Relaxed structures: PbGe2Br6

One point defect at a time was put into a sheet of PbGe2Br6: Pb-on-Ge antisite; Br vacancy (next to 3 Ge); Br vacancy (next to 2 Ge and 1 Pb). The perfect cell has 27 atoms. Its lattice was held, and the atoms relaxed.

A sheet of PbGe2Br6, relaxed in PBEsol:
27
Lattice="12.2427 0 0 -6.1214 10.7035 0 0 0 16.4759" pbc="T T F"
Br -4.081 9.318 6.53
Br 0 9.318 6.53
Br 4.081 9.318 6.53
Br 0 2.567 6.633
Br 4.081 2.567 6.633
Br 8.162 2.567 6.633
Br -2.04 5.917 6.67
Br 2.04 5.917 6.67
Br 6.121 5.917 6.67
Pb 0 0 8.238
Pb 4.081 0 8.238
Pb 8.162 0 8.238
Ge -2.04 3.644 8.242
Ge 2.04 3.644 8.242
Ge 6.121 3.644 8.242
Ge 0 7.06 8.234
Ge 4.081 7.06 8.234
Ge 8.162 7.06 8.234
Br 0 4.786 9.806
Br 4.081 4.786 9.806
Br 8.162 4.786 9.806
Br -2.04 8.136 9.843
Br 2.04 8.136 9.843
Br 6.121 8.136 9.843
Br 2.04 1.385 9.946
Br 6.121 1.385 9.946
Br 10.202 1.385 9.946

A sheet of PbGe2Br6, relaxed in r2SCAN:
27
Lattice="12.4202 0 0 -6.2101 10.852 0 0 0 16.4759" pbc="T T F"
Br -4.14 9.466 6.526
Br 0 9.466 6.526
Br 4.14 9.466 6.526
Br 0 2.61 6.629
Br 4.14 2.61 6.629
Br 8.28 2.61 6.629
Br -2.07 5.979 6.668
Br 2.07 5.979 6.668
Br 6.21 5.979 6.668
Pb 0 0 8.238
Pb 4.14 0 8.238
Pb 8.28 0 8.238
Ge -2.07 3.702 8.228
Ge 2.07 3.702 8.228
Ge 6.21 3.702 8.228
Ge 0 7.15 8.248
Ge 4.14 7.15 8.248
Ge 8.28 7.15 8.248
Br 0 4.873 9.808
Br 4.14 4.873 9.808
Br 8.28 4.873 9.808
Br -2.07 8.242 9.847
Br 2.07 8.242 9.847
Br 6.21 8.242 9.847
Br 2.07 1.386 9.949
Br 6.21 1.386 9.949
Br 10.35 1.386 9.949

A neutral Pb-on-Ge antisite in a sheet of PbGe2Br6, 27-atom cell, relaxed in PBEsol:
27
Lattice="12.2427 0 0 -6.1214 10.7035 0 0 0 16.4759" pbc="T T F"
Br -0.179 2.489 6.547
Br 4.26 2.489 6.547
Br -4.081 9.308 6.528
Br -0.004 9.309 6.51
Br 4.085 9.309 6.51
Br 8.162 2.586 6.616
Br 2.04 6.06 6.604
Br -2.069 5.938 6.675
Br 6.15 5.938 6.675
Pb 8.162 0.006 8.213
Ge -2.084 3.646 8.245
Ge 6.165 3.646 8.245
Ge -0.018 7.093 8.234
Ge 4.099 7.093 8.234
Ge 8.162 7.068 8.238
Pb -2.021 10.676 8.234
Pb 6.102 10.676 8.234
Pb 2.04 3.605 8.26
Br 8.162 4.796 9.827
Br 2.04 8.162 9.833
Br 6.139 1.379 9.938
Br 10.185 1.379 9.938
Br -0.14 4.861 9.884
Br 4.221 4.861 9.884
Br -2.021 8.159 9.857
Br 6.102 8.159 9.857
Br 2.04 1.161 10.058

A neutral Br vacancy (next to 3 Ge) in a sheet of PbGe2Br6, 27-atom cell, spin-polarized, relaxed in PBEsol:
26
Lattice="12.2427 0 0 -6.1214 10.7035 0 0 0 16.4759" pbc="T T F"
Br -4.081 9.14 6.468
Br 0.138 9.27 6.527
Br 3.943 9.27 6.527
Br 8.162 2.356 6.713
Br 0.188 2.908 6.703
Br 3.893 2.908 6.703
Br -2.206 5.934 6.73
Br 6.287 5.934 6.73
Pb -0.015 0.058 8.036
Pb 4.096 0.058 8.036
Ge 8.162 7.074 8.207
Ge 6.164 3.618 8.332
Ge 10.159 3.618 8.332
Ge 2.04 3.947 8.306
Ge 0.104 6.861 8.263
Ge 3.976 6.861 8.263
Pb 2.04 10.578 8.316
Br 2.04 1.325 9.739
Br -1.707 8.278 9.664
Br 5.788 8.278 9.664
Br 5.993 1.365 9.918
Br 10.331 1.365 9.918
Br 8.162 4.663 9.874
Br 2.04 7.841 9.883
Br -0.252 4.857 9.977
Br 4.333 4.857 9.977

A neutral Br vacancy (next to 2 Ge and 1 Pb) in a sheet of PbGe2Br6, 27-atom cell, spin-polarized, relaxed in PBEsol:
26
Lattice="12.2427 0 0 -6.1214 10.7035 0 0 0 16.4759" pbc="T T F"
Br 6.121 5.791 6.608
Br 0 9.225 6.601
Br -4.145 9.466 6.56
Br 4.145 9.466 6.56
Br 4.166 2.547 6.667
Br 8.077 2.547 6.667
Br -1.866 5.918 6.688
Br 1.866 5.918 6.688
Pb 0 0.309 8.181
Ge 6.121 3.63 8.181
Ge 0 7.022 8.205
Ge 4.077 7.098 8.186
Ge 8.165 7.098 8.186
Ge -1.922 3.518 8.286
Ge 1.922 3.518 8.286
Pb -2.038 10.688 8.299
Pb 2.038 10.688 8.299
Br 3.848 4.788 9.692
Br 8.394 4.788 9.692
Br 6.121 8.147 9.673
Br 0 4.605 9.847
Br -2.232 8.161 9.865
Br 2.232 8.161 9.865
Br 6.121 1.313 10.003
Br 2.082 1.446 10.032
Br 10.161 1.446 10.032

A neutral Br vacancy (next to 2 Ge and 1 Pb) in a sheet of PbGe2Br6, 27-atom cell, spin-polarized, relaxed in r2SCAN:
26
Lattice="12.4202 0 0 -6.2101 10.852 0 0 0 16.4759" pbc="T T F"
Br 6.21 5.698 6.448
Br 0 9.439 6.54
Br 4.308 2.521 6.569
Br 8.112 2.521 6.569
Br -1.822 6.14 6.58
Br 1.822 6.14 6.58
Br -4.274 9.607 6.62
Br 4.274 9.607 6.62
Ge 6.21 3.678 7.925
Ge 0 7.172 7.968
Pb 0 0.399 8.194
Pb 4.148 0.006 8.322
Pb 8.272 0.006 8.322
Ge -4.135 7.253 8.256
Ge 4.135 7.253 8.256
Ge -1.948 3.571 8.401
Ge 1.948 3.571 8.401
Br 3.747 4.844 9.726
Br 8.673 4.844 9.726
Br 6.21 7.882 9.806
Br 0 4.617 9.867
Br -2.509 8.371 9.932
Br 2.509 8.371 9.932
Br 6.21 0.996 10.135
Br 2.167 1.567 10.079
Br 10.253 1.567 10.079
